Relaxed structures: C16H8S3

In C16H8S3, every S atom was replaced by O, Se or Te. Each began in the structure of C16H8S3, and the atoms and the lattice relaxed within its symmetry.

C16H8S3 (P212121), relaxed in r2SCAN+D3(BJ) (our DFT code):
{"group": "P2_12_12_1", "cell": {"a": 3.85, "b": 7.528, "c": 41.214}, "sites": [["C", "4a", 0.0203, 0.352, 0.334], ["C", "4a", 0.0354, 0.2599, 0.304], ["C", "4a", 0.0714, 0.0558, 0.08], ["C", "4a", 0.0874, 0.1542, 0.0517], ["C", "4a", 0.1279, 0.7423, 0.1408], ["C", "4a", 0.1401, 0.089, 0.5233], ["C", "4a", 0.1409, 0.4047, 0.596], ["C", "4a", 0.1455, 0.5266, 0.3346], ["C", "4a", 0.1565, 0.1875, 0.5518], ["C", "4a", 0.1643, 0.3374, 0.2759], ["C", "4a", 0.2015, 0.8823, 0.081], ["C", "4a", 0.2123, 0.4901, 0.7775], ["C", "4a", 0.2135, 0.5755, 0.153], ["C", "4a", 0.2156, 0.7541, 0.1069], ["C", "4a", 0.2211, 0.3968, 0.8068], ["C", "4a", 0.2311, 0.0827, 0.0235], ["H", "4a", 0.0155, 0.788, 0.4485], ["H", "4a", 0.0271, 0.1448, 0.5016], ["H", "4a", 0.0463, 0.6138, 0.3987], ["H", "4a", 0.106, 0.4284, 0.756], ["H", "4a", 0.1233, 0.262, 0.8076], ["H", "4a", 0.1411, 0.6028, 0.3567], ["H", "4a", 0.1671, 0.2646, 0.2532], ["H", "4a", 0.2398, 0.161, 0.0015], ["S", "4a", 0.0153, 0.4066, 0.556], ["S", "4a", 0.1096, 0.5685, 0.6251], ["S", "4a", 0.1202, 0.5428, 0.1933]]}

C16H8S3 (P212121), relaxed in r2SCAN+rVV10 (our DFT code):
{"group": "P2_12_12_1", "cell": {"a": 3.828, "b": 7.529, "c": 41.188}, "sites": [["C", "4a", 0.0204, 0.3519, 0.334], ["C", "4a", 0.0356, 0.2599, 0.3039], ["C", "4a", 0.071, 0.0557, 0.0801], ["C", "4a", 0.087, 0.1542, 0.0517], ["C", "4a", 0.1281, 0.7421, 0.1409], ["C", "4a", 0.1396, 0.0891, 0.5233], ["C", "4a", 0.1401, 0.4048, 0.596], ["C", "4a", 0.1461, 0.5266, 0.3346], ["C", "4a", 0.1557, 0.1876, 0.5518], ["C", "4a", 0.1644, 0.3376, 0.2758], ["C", "4a", 0.2018, 0.8821, 0.081], ["C", "4a", 0.2116, 0.4898, 0.7774], ["C", "4a", 0.2142, 0.5755, 0.153], ["C", "4a", 0.2159, 0.7539, 0.1069], ["C", "4a", 0.2202, 0.3965, 0.8067], ["C", "4a", 0.2311, 0.0826, 0.0235], ["H", "4a", 0.0164, 0.7882, 0.4485], ["H", "4a", 0.0261, 0.145, 0.5014], ["H", "4a", 0.0472, 0.6138, 0.3987], ["H", "4a", 0.1051, 0.4281, 0.7558], ["H", "4a", 0.1219, 0.2616, 0.8076], ["H", "4a", 0.1418, 0.6029, 0.3568], ["H", "4a", 0.1667, 0.2647, 0.253], ["H", "4a", 0.2395, 0.161, 0.0014], ["S", "4a", 0.014, 0.4066, 0.5559], ["S", "4a", 0.1084, 0.5685, 0.6251], ["S", "4a", 0.1203, 0.5428, 0.1934]]}

C16H8S3 (P212121), relaxed in LDA (CP2K):
{"group": "P2_12_12_1", "cell": {"a": 3.74, "b": 7.326, "c": 40.503}, "sites": [["C", "4a", 0.018, 0.35, 0.3336], ["C", "4a", 0.0324, 0.2568, 0.303], ["C", "4a", 0.0679, 0.057, 0.0798], ["C", "4a", 0.0832, 0.1584, 0.0511], ["C", "4a", 0.1312, 0.4138, 0.5957], ["C", "4a", 0.1319, 0.7371, 0.1411], ["C", "4a", 0.1351, 0.0898, 0.5221], ["C", "4a", 0.1448, 0.5292, 0.3343], ["C", "4a", 0.1497, 0.1911, 0.551], ["C", "4a", 0.1636, 0.3373, 0.2745], ["C", "4a", 0.2039, 0.8796, 0.0806], ["C", "4a", 0.21, 0.4858, 0.7763], ["C", "4a", 0.219, 0.391, 0.8061], ["C", "4a", 0.2201, 0.7488, 0.1068], ["C", "4a", 0.2203, 0.5664, 0.1535], ["C", "4a", 0.2308, 0.0858, 0.0224], ["H", "4a", 0.0173, 0.1472, 0.4997], ["H", "4a", 0.0222, 0.7974, 0.4491], ["H", "4a", 0.0536, 0.6161, 0.3983], ["H", "4a", 0.1006, 0.4213, 0.7542], ["H", "4a", 0.1207, 0.2508, 0.807], ["H", "4a", 0.1391, 0.6074, 0.3571], ["H", "4a", 0.1641, 0.2625, 0.2512], ["H", "4a", 0.2373, 0.1674, 0.9999], ["S", "4a", 0.0035, 0.4149, 0.5551], ["S", "4a", 0.0982, 0.5811, 0.6252], ["S", "4a", 0.1267, 0.5347, 0.1945]]}

C16H8O3 (P212121), relaxed in r2SCAN+D3(BJ) (our DFT code):
{"group": "P2_12_12_1", "cell": {"a": 3.832, "b": 5.866, "c": 47.457}, "sites": [["C", "4a", 0.0009, 0.8161, 0.0626], ["C", "4a", 0.0024, 0.3599, 0.4659], ["C", "4a", 0.038, 0.6317, 0.146], ["C", "4a", 0.039, 0.3713, 0.7943], ["C", "4a", 0.0845, 0.656, 0.1023], ["C", "4a", 0.0911, 0.3496, 0.3905], ["C", "4a", 0.0933, 0.3912, 0.8231], ["C", "4a", 0.1194, 0.2511, 0.3136], ["C", "4a", 0.1237, 0.3327, 0.3602], ["C", "4a", 0.1489, 0.462, 0.4169], ["C", "4a", 0.152, 0.5394, 0.7756], ["C", "4a", 0.1568, 0.5643, 0.4742], ["C", "4a", 0.174, 0.2664, 0.285], ["C", "4a", 0.1975, 0.3357, 0.926], ["C", "4a", 0.1987, 0.286, 0.9545], ["C", "4a", 0.2326, 0.4171, 0.3332], ["H", "4a", 0.0008, 0.2616, 0.8375], ["H", "4a", 0.0795, 0.2205, 0.911], ["H", "4a", 0.082, 0.1279, 0.9616], ["H", "4a", 0.083, 0.1359, 0.2707], ["H", "4a", 0.0993, 0.5198, 0.7533], ["H", "4a", 0.1016, 0.7246, 0.7136], ["H", "4a", 0.113, 0.7431, 0.0192], ["H", "4a", 0.1653, 0.6082, 0.4964], ["O", "4a", 0.0541, 0.571, 0.1731], ["O", "4a", 0.1507, 0.623, 0.0749], ["O", "4a", 0.1721, 0.513, 0.1238]]}

C16H8O3 (P212121), relaxed in rVV10 (our DFT code):
{"group": "P2_12_12_1", "cell": {"a": 3.834, "b": 5.845, "c": 47.274}, "sites": [["C", "4a", 0.0042, 0.858, 0.0334], ["C", "4a", 0.0136, 0.8131, 0.0621], ["C", "4a", 0.049, 0.3665, 0.7941], ["C", "4a", 0.0527, 0.6245, 0.1465], ["C", "4a", 0.0707, 0.346, 0.3904], ["C", "4a", 0.1065, 0.3895, 0.8231], ["C", "4a", 0.1066, 0.6509, 0.1022], ["C", "4a", 0.1076, 0.3279, 0.3599], ["C", "4a", 0.1083, 0.2492, 0.3127], ["C", "4a", 0.134, 0.4594, 0.417], ["C", "4a", 0.1553, 0.5638, 0.4748], ["C", "4a", 0.1585, 0.5353, 0.7748], ["C", "4a", 0.1672, 0.2671, 0.284], ["C", "4a", 0.2016, 0.286, 0.9547], ["C", "4a", 0.2072, 0.3369, 0.9258], ["C", "4a", 0.2185, 0.4155, 0.3329], ["H", "4a", 0.0161, 0.2597, 0.8378], ["H", "4a", 0.0798, 0.1361, 0.2692], ["H", "4a", 0.0802, 0.1271, 0.9615], ["H", "4a", 0.0908, 0.2217, 0.9104], ["H", "4a", 0.0912, 0.7168, 0.7136], ["H", "4a", 0.1028, 0.5135, 0.7524], ["H", "4a", 0.1175, 0.7409, 0.018], ["H", "4a", 0.1696, 0.6083, 0.4971], ["O", "4a", 0.0679, 0.5647, 0.1741], ["O", "4a", 0.1687, 0.617, 0.0744], ["O", "4a", 0.1914, 0.504, 0.124]]}

C16H8O3 (P212121), relaxed in r2SCAN+rVV10 (our DFT code):
{"group": "P2_12_12_1", "cell": {"a": 3.777, "b": 5.86, "c": 47.442}, "sites": [["C", "4a", 0.0001, 0.8151, 0.0626], ["C", "4a", 0.0045, 0.3585, 0.4659], ["C", "4a", 0.0374, 0.6309, 0.146], ["C", "4a", 0.0376, 0.3686, 0.7943], ["C", "4a", 0.0849, 0.6551, 0.1023], ["C", "4a", 0.0912, 0.3894, 0.8232], ["C", "4a", 0.0916, 0.3495, 0.3905], ["C", "4a", 0.12, 0.2516, 0.3136], ["C", "4a", 0.1249, 0.3327, 0.3602], ["C", "4a", 0.1499, 0.4619, 0.417], ["C", "4a", 0.1509, 0.5373, 0.7756], ["C", "4a", 0.1598, 0.5637, 0.4742], ["C", "4a", 0.175, 0.2673, 0.285], ["C", "4a", 0.1958, 0.335, 0.926], ["C", "4a", 0.1962, 0.2854, 0.9545], ["C", "4a", 0.2339, 0.4179, 0.3332], ["H", "4a", 0.0029, 0.7596, 0.6625], ["H", "4a", 0.0782, 0.2188, 0.9109], ["H", "4a", 0.0788, 0.1266, 0.9616], ["H", "4a", 0.0835, 0.1363, 0.2706], ["H", "4a", 0.0982, 0.5173, 0.7533], ["H", "4a", 0.1035, 0.7207, 0.7135], ["H", "4a", 0.1112, 0.7411, 0.0191], ["H", "4a", 0.1694, 0.6075, 0.4964], ["O", "4a", 0.0543, 0.5703, 0.1731], ["O", "4a", 0.1512, 0.6215, 0.0749], ["O", "4a", 0.1726, 0.5115, 0.1238]]}

C16H8Se3 (P212121), relaxed in r2SCAN+D3(BJ) (our DFT code):
{"group": "P2_12_12_1", "cell": {"a": 3.946, "b": 7.676, "c": 41.733}, "sites": [["C", "4a", 0.0065, 0.3375, 0.3352], ["C", "4a", 0.04, 0.2604, 0.3045], ["C", "4a", 0.0411, 0.0254, 0.0812], ["C", "4a", 0.0574, 0.1327, 0.0546], ["C", "4a", 0.1084, 0.5121, 0.3375], ["C", "4a", 0.1339, 0.7206, 0.1407], ["C", "4a", 0.1488, 0.4251, 0.5952], ["C", "4a", 0.1538, 0.0895, 0.5247], ["C", "4a", 0.17, 0.1955, 0.5516], ["C", "4a", 0.1736, 0.3469, 0.2782], ["C", "4a", 0.1873, 0.859, 0.0811], ["C", "4a", 0.2119, 0.7292, 0.1065], ["C", "4a", 0.2134, 0.5592, 0.1537], ["C", "4a", 0.2142, 0.0776, 0.0264], ["C", "4a", 0.2187, 0.4826, 0.7818], ["C", "4a", 0.2464, 0.5988, 0.3115], ["H", "4a", 0.0353, 0.1358, 0.5028], ["H", "4a", 0.0559, 0.7611, 0.4443], ["H", "4a", 0.0759, 0.5832, 0.3594], ["H", "4a", 0.0972, 0.5707, 0.3983], ["H", "4a", 0.1079, 0.4136, 0.7618], ["H", "4a", 0.1749, 0.267, 0.8143], ["H", "4a", 0.193, 0.2817, 0.2552], ["H", "4a", 0.2285, 0.1632, 0.0059], ["Se", "4a", 0.0148, 0.4274, 0.5526], ["Se", "4a", 0.1063, 0.6022, 0.6253], ["Se", "4a", 0.114, 0.5288, 0.1968]]}

C16H8Se3 (P212121), relaxed in rVV10 (our DFT code):
{"group": "P2_12_12_1", "cell": {"a": 3.936, "b": 7.676, "c": 41.781}, "sites": [["C", "4a", 0.0079, 0.3378, 0.3349], ["C", "4a", 0.0393, 0.0265, 0.0813], ["C", "4a", 0.0439, 0.2615, 0.304], ["C", "4a", 0.0554, 0.1354, 0.0546], ["C", "4a", 0.1096, 0.5135, 0.3374], ["C", "4a", 0.1333, 0.7194, 0.1409], ["C", "4a", 0.1493, 0.4274, 0.5951], ["C", "4a", 0.1544, 0.0876, 0.5243], ["C", "4a", 0.1701, 0.1949, 0.5513], ["C", "4a", 0.1798, 0.3492, 0.2777], ["C", "4a", 0.1875, 0.859, 0.0811], ["C", "4a", 0.2118, 0.7278, 0.1065], ["C", "4a", 0.212, 0.5572, 0.1541], ["C", "4a", 0.2123, 0.479, 0.7815], ["C", "4a", 0.2124, 0.0806, 0.0263], ["C", "4a", 0.2499, 0.6019, 0.3114], ["H", "4a", 0.0347, 0.1333, 0.5023], ["H", "4a", 0.0587, 0.7647, 0.4441], ["H", "4a", 0.0748, 0.5849, 0.3594], ["H", "4a", 0.0996, 0.5716, 0.3979], ["H", "4a", 0.1, 0.4091, 0.7614], ["H", "4a", 0.1728, 0.2628, 0.8143], ["H", "4a", 0.2013, 0.284, 0.2546], ["H", "4a", 0.2261, 0.1675, 0.0057], ["Se", "4a", 0.0137, 0.4305, 0.5519], ["Se", "4a", 0.1066, 0.6076, 0.6254], ["Se", "4a", 0.1111, 0.5265, 0.1977]]}

C16H8Se3 (P212121), relaxed in r2SCAN+rVV10 (our DFT code):
{"group": "P2_12_12_1", "cell": {"a": 3.919, "b": 7.669, "c": 41.721}, "sites": [["C", "4a", 0.0048, 0.3374, 0.3352], ["C", "4a", 0.0385, 0.2604, 0.3044], ["C", "4a", 0.0413, 0.0253, 0.0812], ["C", "4a", 0.0588, 0.1329, 0.0545], ["C", "4a", 0.1082, 0.5121, 0.3375], ["C", "4a", 0.1357, 0.7203, 0.1407], ["C", "4a", 0.1461, 0.4257, 0.5952], ["C", "4a", 0.1508, 0.0897, 0.5246], ["C", "4a", 0.1676, 0.1959, 0.5515], ["C", "4a", 0.1721, 0.3472, 0.2781], ["C", "4a", 0.1893, 0.8588, 0.0811], ["C", "4a", 0.2137, 0.7288, 0.1065], ["C", "4a", 0.2161, 0.0776, 0.0264], ["C", "4a", 0.2163, 0.5589, 0.1537], ["C", "4a", 0.2191, 0.4821, 0.7818], ["C", "4a", 0.2463, 0.5992, 0.3115], ["H", "4a", 0.0313, 0.1361, 0.5028], ["H", "4a", 0.0555, 0.7615, 0.4444], ["H", "4a", 0.0759, 0.5833, 0.3595], ["H", "4a", 0.0988, 0.5705, 0.3983], ["H", "4a", 0.1079, 0.4129, 0.7617], ["H", "4a", 0.1739, 0.2665, 0.8143], ["H", "4a", 0.1906, 0.2818, 0.2551], ["H", "4a", 0.2306, 0.1635, 0.0058], ["Se", "4a", 0.011, 0.4279, 0.5525], ["Se", "4a", 0.1026, 0.6027, 0.6253], ["Se", "4a", 0.1165, 0.5286, 0.1969]]}

C16H8Te3 (P212121), relaxed in r2SCAN+D3(BJ) (our DFT code):
{"group": "P2_12_12_1", "cell": {"a": 4.169, "b": 8.377, "c": 41.756}, "sites": [["C", "4a", 0.0128, 0.7015, 0.1439], ["C", "4a", 0.0164, 0.053, 0.0346], ["C", "4a", 0.0462, 0.5539, 0.1587], ["C", "4a", 0.0496, 0.8287, 0.0854], ["C", "4a", 0.0709, 0.4932, 0.3398], ["C", "4a", 0.0951, 0.3284, 0.3346], ["C", "4a", 0.0993, 0.706, 0.1099], ["C", "4a", 0.1421, 0.4665, 0.4125], ["C", "4a", 0.1534, 0.5774, 0.4371], ["C", "4a", 0.1657, 0.6103, 0.7822], ["C", "4a", 0.1658, 0.449, 0.7895], ["C", "4a", 0.1826, 0.9111, 0.0303], ["C", "4a", 0.1928, 0.6018, 0.318], ["C", "4a", 0.1928, 0.8002, 0.055], ["C", "4a", 0.2103, 0.2814, 0.3041], ["C", "4a", 0.2423, 0.5674, 0.0984], ["H", "4a", 0.011, 0.1417, 0.0157], ["H", "4a", 0.0498, 0.0365, 0.1391], ["H", "4a", 0.0667, 0.3631, 0.7729], ["H", "4a", 0.0749, 0.6503, 0.7592], ["H", "4a", 0.1808, 0.7281, 0.3234], ["H", "4a", 0.1913, 0.1121, 0.5081], ["H", "4a", 0.198, 0.3173, 0.9343], ["H", "4a", 0.2092, 0.5153, 0.8917], ["Te", "4a", 0.1093, 0.427, 0.5516], ["Te", "4a", 0.1183, 0.0418, 0.2949], ["Te", "4a", 0.2442, 0.6172, 0.6305]]}

C16H8Te3 (P212121), relaxed in rVV10 (our DFT code):
{"group": "P2_12_12_1", "cell": {"a": 4.14, "b": 8.347, "c": 41.651}, "sites": [["C", "4a", 0.0134, 0.7032, 0.144], ["C", "4a", 0.0262, 0.0655, 0.0346], ["C", "4a", 0.05, 0.5544, 0.1588], ["C", "4a", 0.0505, 0.8339, 0.085], ["C", "4a", 0.0758, 0.4971, 0.3394], ["C", "4a", 0.0976, 0.3305, 0.3343], ["C", "4a", 0.0992, 0.7086, 0.1095], ["C", "4a", 0.1416, 0.4737, 0.4126], ["C", "4a", 0.1484, 0.588, 0.437], ["C", "4a", 0.1549, 0.4459, 0.7888], ["C", "4a", 0.1568, 0.609, 0.7814], ["C", "4a", 0.1927, 0.9216, 0.0299], ["C", "4a", 0.1975, 0.8073, 0.0544], ["C", "4a", 0.2017, 0.6059, 0.3174], ["C", "4a", 0.2148, 0.2826, 0.3035], ["C", "4a", 0.2428, 0.5692, 0.0977], ["H", "4a", 0.0251, 0.157, 0.0159], ["H", "4a", 0.0459, 0.042, 0.1394], ["H", "4a", 0.0522, 0.3596, 0.772], ["H", "4a", 0.0637, 0.65, 0.7584], ["H", "4a", 0.1759, 0.0999, 0.5076], ["H", "4a", 0.192, 0.7336, 0.3228], ["H", "4a", 0.2023, 0.3053, 0.934], ["H", "4a", 0.2049, 0.5091, 0.8917], ["Te", "4a", 0.1062, 0.4248, 0.5502], ["Te", "4a", 0.1145, 0.0399, 0.294], ["Te", "4a", 0.2371, 0.6194, 0.63]]}

C16H8Te3 (P212121), relaxed in r2SCAN+rVV10 (our DFT code):
{"group": "P2_12_12_1", "cell": {"a": 4.141, "b": 8.367, "c": 41.752}, "sites": [["C", "4a", 0.0143, 0.6999, 0.1439], ["C", "4a", 0.0146, 0.052, 0.0346], ["C", "4a", 0.0473, 0.552, 0.1587], ["C", "4a", 0.0507, 0.8272, 0.0854], ["C", "4a", 0.0676, 0.4922, 0.3398], ["C", "4a", 0.0938, 0.3272, 0.3346], ["C", "4a", 0.1022, 0.7044, 0.1099], ["C", "4a", 0.1428, 0.465, 0.4124], ["C", "4a", 0.1555, 0.576, 0.437], ["C", "4a", 0.1649, 0.6109, 0.7822], ["C", "4a", 0.167, 0.4493, 0.7895], ["C", "4a", 0.1833, 0.9101, 0.0303], ["C", "4a", 0.1893, 0.6012, 0.318], ["C", "4a", 0.1943, 0.799, 0.055], ["C", "4a", 0.2108, 0.2804, 0.3041], ["C", "4a", 0.2464, 0.5658, 0.0984], ["H", "4a", 0.008, 0.141, 0.0157], ["H", "4a", 0.0542, 0.0355, 0.1391], ["H", "4a", 0.0673, 0.3632, 0.7729], ["H", "4a", 0.0718, 0.6508, 0.7592], ["H", "4a", 0.1765, 0.7278, 0.3233], ["H", "4a", 0.1898, 0.1132, 0.508], ["H", "4a", 0.1939, 0.3188, 0.9342], ["H", "4a", 0.2074, 0.5168, 0.8915], ["Te", "4a", 0.1051, 0.4281, 0.5516], ["Te", "4a", 0.1189, 0.0404, 0.2949], ["Te", "4a", 0.2412, 0.6191, 0.6305]]}

C16H8Te3 (P212121), relaxed in LDA (CP2K):
{"group": "P2_12_12_1", "cell": {"a": 4.068, "b": 8.214, "c": 40.931}, "sites": [["C", "4a", 0.0141, 0.6975, 0.144], ["C", "4a", 0.0207, 0.0554, 0.0334], ["C", "4a", 0.0514, 0.5483, 0.1592], ["C", "4a", 0.0519, 0.8255, 0.0847], ["C", "4a", 0.0779, 0.4935, 0.3399], ["C", "4a", 0.0977, 0.326, 0.3343], ["C", "4a", 0.1024, 0.7015, 0.1095], ["C", "4a", 0.1456, 0.4651, 0.4131], ["C", "4a", 0.1561, 0.5788, 0.438], ["C", "4a", 0.1573, 0.4471, 0.7886], ["C", "4a", 0.1602, 0.6111, 0.7809], ["C", "4a", 0.1928, 0.9116, 0.029], ["C", "4a", 0.2006, 0.7982, 0.054], ["C", "4a", 0.2023, 0.6042, 0.3177], ["C", "4a", 0.2126, 0.2791, 0.3032], ["C", "4a", 0.2489, 0.4386, 0.598], ["H", "4a", 0.0159, 0.1471, 0.0141], ["H", "4a", 0.0435, 0.0381, 0.1382], ["H", "4a", 0.0567, 0.3588, 0.7713], ["H", "4a", 0.0692, 0.6519, 0.7572], ["H", "4a", 0.1725, 0.1107, 0.5062], ["H", "4a", 0.1889, 0.3137, 0.9352], ["H", "4a", 0.1942, 0.734, 0.3236], ["H", "4a", 0.199, 0.5181, 0.8917], ["Te", "4a", 0.0933, 0.4332, 0.5503], ["Te", "4a", 0.1126, 0.0353, 0.2933], ["Te", "4a", 0.228, 0.6266, 0.6308]]}

C16H8Se3 (P212121), held on the lattice of C16H8S3, relaxed in r2SCAN+D3(BJ) (our DFT code):
{"group": "P2_12_12_1", "cell": {"a": 3.849, "b": 7.534, "c": 41.211}, "sites": [["C", "4a", 0.0068, 0.83, 0.1654], ["C", "4a", 0.0259, 0.2506, 0.3036], ["C", "4a", 0.0555, 0.0244, 0.0812], ["C", "4a", 0.0749, 0.1356, 0.0545], ["C", "4a", 0.1038, 0.5067, 0.3369], ["C", "4a", 0.126, 0.4346, 0.5947], ["C", "4a", 0.1266, 0.0888, 0.524], ["C", "4a", 0.1456, 0.1985, 0.5509], ["C", "4a", 0.1526, 0.7121, 0.1409], ["C", "4a", 0.1654, 0.3374, 0.277], ["C", "4a", 0.2073, 0.8555, 0.0809], ["C", "4a", 0.2174, 0.4901, 0.7806], ["C", "4a", 0.2314, 0.7221, 0.1063], ["C", "4a", 0.2363, 0.5477, 0.1539], ["C", "4a", 0.2385, 0.0813, 0.0261], ["C", "4a", 0.2496, 0.5932, 0.3106], ["H", "4a", 0.0032, 0.1344, 0.5019], ["H", "4a", 0.0419, 0.7661, 0.4441], ["H", "4a", 0.073, 0.5796, 0.3591], ["H", "4a", 0.0896, 0.5687, 0.3981], ["H", "4a", 0.0994, 0.4214, 0.7604], ["H", "4a", 0.164, 0.271, 0.8134], ["H", "4a", 0.1828, 0.2703, 0.2538], ["H", "4a", 0.2446, 0.83, 0.5055], ["Se", "4a", 0.012, 0.935, 0.9484], ["Se", "4a", 0.0803, 0.6155, 0.6249], ["Se", "4a", 0.1349, 0.5154, 0.1975]]}

C16H8Se3 (P212121), held on the lattice of C16H8S3, relaxed in rVV10 (our DFT code):
{"group": "P2_12_12_1", "cell": {"a": 3.848, "b": 7.505, "c": 41.272}, "sites": [["C", "4a", 0.008, 0.8298, 0.1656], ["C", "4a", 0.0256, 0.251, 0.3032], ["C", "4a", 0.0496, 0.0252, 0.0813], ["C", "4a", 0.0672, 0.1384, 0.0546], ["C", "4a", 0.1034, 0.5083, 0.3368], ["C", "4a", 0.1239, 0.4374, 0.5946], ["C", "4a", 0.1296, 0.086, 0.5237], ["C", "4a", 0.1466, 0.1976, 0.5507], ["C", "4a", 0.155, 0.7105, 0.1411], ["C", "4a", 0.1689, 0.3388, 0.2766], ["C", "4a", 0.2054, 0.8552, 0.0809], ["C", "4a", 0.2118, 0.4873, 0.7804], ["C", "4a", 0.232, 0.0853, 0.026], ["C", "4a", 0.2325, 0.7203, 0.1063], ["C", "4a", 0.2403, 0.545, 0.1542], ["C", "4a", 0.2473, 0.4038, 0.8106], ["H", "4a", 0.0047, 0.1307, 0.5014], ["H", "4a", 0.0517, 0.7699, 0.4439], ["H", "4a", 0.0696, 0.5818, 0.3591], ["H", "4a", 0.0907, 0.4175, 0.7602], ["H", "4a", 0.0974, 0.5685, 0.3978], ["H", "4a", 0.1613, 0.2666, 0.8135], ["H", "4a", 0.1874, 0.2714, 0.2532], ["H", "4a", 0.2471, 0.1758, 0.0054], ["Se", "4a", 0.014, 0.9379, 0.9491], ["Se", "4a", 0.0748, 0.6218, 0.625], ["Se", "4a", 0.1384, 0.512, 0.1983]]}

C16H8Se3 (P212121), held on the lattice of C16H8S3, relaxed in r2SCAN+rVV10 (our DFT code):
{"group": "P2_12_12_1", "cell": {"a": 3.83, "b": 7.529, "c": 41.179}, "sites": [["C", "4a", 0.0067, 0.8296, 0.1653], ["C", "4a", 0.0257, 0.2506, 0.3036], ["C", "4a", 0.0567, 0.0242, 0.0811], ["C", "4a", 0.0777, 0.1356, 0.0545], ["C", "4a", 0.1043, 0.5066, 0.337], ["C", "4a", 0.123, 0.0892, 0.5239], ["C", "4a", 0.1239, 0.4353, 0.5947], ["C", "4a", 0.1425, 0.199, 0.5509], ["C", "4a", 0.1532, 0.7117, 0.1409], ["C", "4a", 0.1657, 0.3375, 0.2769], ["C", "4a", 0.2089, 0.8549, 0.0808], ["C", "4a", 0.2168, 0.4897, 0.7806], ["C", "4a", 0.2327, 0.7214, 0.1063], ["C", "4a", 0.2378, 0.5473, 0.1539], ["C", "4a", 0.2423, 0.0812, 0.026], ["C", "4a", 0.2495, 0.4066, 0.8107], ["H", "4a", 0.0013, 0.6351, 0.9982], ["H", "4a", 0.0394, 0.7664, 0.4442], ["H", "4a", 0.0732, 0.5795, 0.3592], ["H", "4a", 0.0901, 0.5684, 0.3982], ["H", "4a", 0.0987, 0.4205, 0.7603], ["H", "4a", 0.1627, 0.2705, 0.8135], ["H", "4a", 0.1827, 0.2704, 0.2537], ["H", "4a", 0.2399, 0.8297, 0.5054], ["Se", "4a", 0.0154, 0.9356, 0.9485], ["Se", "4a", 0.0778, 0.6162, 0.6249], ["Se", "4a", 0.1355, 0.5151, 0.1976]]}
